Monoclinic Ga2AlInSe6 from first principles

Ga2AlInSe6 was derived from GaAlO3 (Cm; itself made from Ga2O3 by substitution) by replacing 50% of the Al by In in an ordered pattern, then replacing O by Se.

Method
PBE: plane-wave DFT, gave the structure
B3LYP: hybrid DFT, at the PBE geometry
SevenNet-l3i5: machine-learned potential, relaxed for itself

Computing times, on virtual CPUs of a shared Intel Xeon (Granite Rapids) server
Method | k-points | One run
PBE | 7×7×4 | 3.4 min on 2 CPUs
r2SCAN | 7×7×4 | 3.3 min on 2 CPUs
B3LYP | 4×4×2 | 7.2 min on 2 CPUs
SevenNet-l3i5 | n/a | under 1 s on 1 CPU
One run is the wall time to compute the 10-atom cell from scratch, at fixed geometry with those k-points, plus any analysis of its bands, orbitals and charges, which differs between methods.

The cell's proportions changed by 24% as it relaxed. A machine-learned potential finds that this structure, once disturbed, distorts and gains at least 12 meV per atom.

Structure
The crystal is monoclinic, Cm (No. 8), with a = 19.122 Å, b = 3.828 Å, c = 7.399 Å, β = 100.2°. Its sites are Se 2a (0.4907, 0, 0.303), 2a (0.5137, 0, 0.819), 2a (0.1581, 0, 0.537), 2a (0.8325, 0, 0.411), 2a (0.8401, 0, 0.902), 2a (0.1631, 0, 0.095); In 2a (0.3753, 0, 0.667); Al 2a (0.9163, 0, 0.197); Ga 2a (0.6219, 0, 0.288), 2a (0.0885, 0, 0.781). Al has 4 Se at 2.40 to 2.44 Å; In has 5 Se at 2.68 to 2.75 Å.

Properties
Property | Method and value
Band gap (eV) | PBE gives 0.47, B3LYP gives 1.42
Formation energy (eV/atom) | PBE gives −0.548, SevenNet-l3i5 gives −0.564
Volume per atom (Å³) | PBE gives 26.65, SevenNet-l3i5 gives 26.65
Bulk modulus (GPa) | SevenNet-l3i5 gives 19
Harmonic-mean electron mass (m_e) | PBE gives 0.166
Harmonic-mean hole mass (m_e) | PBE gives 0.81

In PBE the gap is direct; the valence edge is mainly Se p; the conduction edge is mainly Se p and Ga s.

Stability
At 0 K, SevenNet-l3i5 finds no imaginary vibration in a supercell of 20 atoms.